Relaxed structures: VO

In VO, one V atom in 16 was replaced by Ti or Fe. All runs used one cell of 32 atoms, in which the atoms and the lattice relaxed.

VO (I4/mmm), spin-polarized, relaxed in PBE (VASP):
{"group": "I4/mmm", "cell": {"a": 3.03, "c": 4.264}, "sites": [["O", "2b", 0, 0, 0.5], ["V", "2a", 0, 0, 0]]}

Ti substituting for V in VO (I4/mmm), 1 in 16, spin-polarized, relaxed in PBE (VASP):
{"group": "I4/mmm", "cell": {"a": 8.592, "c": 8.52}, "sites": [["O", "4d", 0, 0.5, 0.25], ["O", "4e", 0, 0, 0.2525], ["O", "8f", 0.25, 0.25, 0.25], ["O", "8i", 0, 0.2553, 0], ["O", "8j", 0, 0.2486, 0.5], ["Ti", "2a", 0, 0, 0], ["V", "2b", 0, 0, 0.5], ["V", "4c", 0, 0.5, 0], ["V", "8h", 0.2454, 0.2454, 0], ["V", "16n", 0, 0.2503, 0.2502]]}

Fe substituting for V in VO (I4/mmm), 1 in 16, spin-polarized, relaxed in PBE (VASP):
{"group": "I4/mmm", "cell": {"a": 8.609, "c": 8.512}, "sites": [["Fe", "2a", 0, 0, 0], ["O", "4d", 0, 0.5, 0.25], ["O", "4e", 0, 0, 0.2495], ["O", "8f", 0.25, 0.25, 0.25], ["O", "8i", 0, 0.2587, 0], ["O", "8j", 0, 0.2489, 0.5], ["V", "2b", 0, 0, 0.5], ["V", "4c", 0, 0.5, 0], ["V", "8h", 0.2457, 0.2457, 0], ["V", "16n", 0, 0.25, 0.25]]}
